Relaxed structures: ScN

The crystal structure of ScN was changed from rocksalt to P63/mmc, zinc blende or P-3m1. The composition was held, and the atoms and the lattice relaxed within each structure's symmetry.

ScN (P63/mmc), started as P63/mmc, relaxed in PBE (VASP):
{"group": "P6_3/mmc", "cell": {"a": 3.134, "c": 5.451}, "sites": [["N", "2a", 0, 0, 0], ["Sc", "2c", "1/3", "2/3", 0.25]]}
